Crystal record: Zr2TaNbN4 (Cm)

Zr2TaNbN4 was built from ZrTaN2 (C2/m; itself made from ZrN by substitution) by making a 1 + 1 superlattice of Ta and Nb (100) planes ({0001} on the underlying hexagonal axes).

We optimised the atoms and lattice with plane-wave r2SCAN in VASP, keeping the symmetry. For comparison we relaxed it with PBEsol (VASP) and the machine-learned potential PET-OMAD-S.

Computing times, on virtual CPUs of a shared Intel Xeon server
Method | k-points | One run
r2SCAN (VASP) | 12×8×12 | 3.3 min on 8 CPUs
PBEsol (VASP) | 12×8×12 | 3.2 min on 6 CPUs
TPSS (VASP) | 12×8×12 | 7.7 min on 4 CPUs
PET-OMAD-S | n/a | under 1 s on 1 CPU
One run is the wall time to compute the 8-atom cell from scratch, at fixed geometry with those k-points, plus any analysis of its bands, orbitals and charges, which differs between methods.

The density of states is a broadened average over interpolated bands, and can be 20% or more from the value at the Fermi level itself.

{"space_group": "Cm (No. 8)", "abc_angstrom": [12.262, 3.068, 5.331], "angles": [90, 115.64, 90], "sites": [["N", "2a", 0.2529, 0, 0.2369], ["N", "2a", 0.9999, 0, 0.0035], ["N", "2a", 0.7483, 0, 0.7641], ["N", "2a", 0.4988, 0, 0.496], ["Zr", "2a", 0.3744, 0, 0.7109], ["Zr", "2a", 0.6267, 0, 0.2919], ["Nb", "2a", 0.1236, 0, 0.7897], ["Ta", "2a", 0.8753, 0, 0.2069]]}

Method | Formation energy (eV/atom) | Volume per atom (Å³) | Bulk modulus (GPa) | Density of states within 0.4 eV of E_F (states/eV per atom)
r2SCAN | −1.602 | 11.30 | n/a | 0.34
PBEsol | −1.608 | 11.07 | n/a | 0.34
PET-OMAD-S | −1.638 | 11.03 | 266 | n/a

It has no band gap in r2SCAN, and the states at the Fermi level are mainly Zr d, Nb d and Ta d.

At 0 K, PET-OMAD-S finds no imaginary vibration in a supercell of 32 atoms.